PtSnSe3 (C2/m)

This crystal was built from PdSnSe3 (C2/m) by replacing Pd by Pt.

How was it computed?
We optimised the atoms and lattice with plane-wave r2SCAN+rVV10 in VASP, keeping the symmetry. We then ran the hybrid HSE06 (VASP) on the result. For comparison we relaxed it with rev-vdW-DF2 (VASP).

Computing times, on virtual CPUs of a shared Intel Xeon server
Method | k-points | One run
r2SCAN+rVV10 (VASP) | 6×6×3 | 3.6 min on 8 CPUs
rev-vdW-DF2 (VASP) | 6×6×3 | 2.8 min on 2 CPUs
r2SCAN (VASP) | 6×6×3 | 7.1 min on 1 CPU
v2-sregTM (VASP) | 6×6×3 | 5.4 min on 2 CPUs
DD-RSH-CAM (VASP) | 4×4×2 | 8.1 min on 16 CPUs
HSE06 (VASP) | 4×4×2 | 7.2 min on 16 CPUs
One run is the wall time to compute the 10-atom cell from scratch, at fixed geometry with those k-points, plus any analysis of its bands, orbitals and charges, which differs between methods. One run of DD-RSH-CAM (VASP) leaves out the run for its permittivity.

Spin-orbit coupling is left out of the properties listed below, though the crystal holds Pt.

Where are the atoms?
The crystal is monoclinic (C2/m). Its primitive cell in POSCAR format:
PtSnSe3
1.0
0 -3.7476 0
-7.7955 1.8738 0.167
2.9127 0 -9.2467
Se Pt Sn
6 2 2
Direct
0.8686 0.7371 0.0079
0.1314 0.2629 0.9921
0.6846 0.3691 0.6441
0.3154 0.6309 0.3559
0.5915 0.183 0.3019
0.4085 0.817 0.6981
0.8747 0.7494 0.5246
0.1253 0.2506 0.4754
0.5829 0.1659 0.8088
0.4171 0.8341 0.1912

Sn has 4 Se at 2.53 to 2.59 Å; Pt has 4 Se at 2.46 Å.

What does the calculation predict?
Property | r2SCAN+rVV10 | HSE06 | rev-vdW-DF2
Band gap (eV) | 1.03 | 1.58 | 0.51
Formation energy (eV/atom) | −0.368 | n/a | −0.269
Volume per atom (Å³) | 26.83 | n/a | 26.81
Harmonic-mean electron mass (m_e) | n/a | n/a | 0.241
Harmonic-mean hole mass (m_e) | 0.89 | n/a | 1.30

In r2SCAN+rVV10 the valence edge is mainly Se p and Pt d; the conduction edge is mainly Se p and Sn s.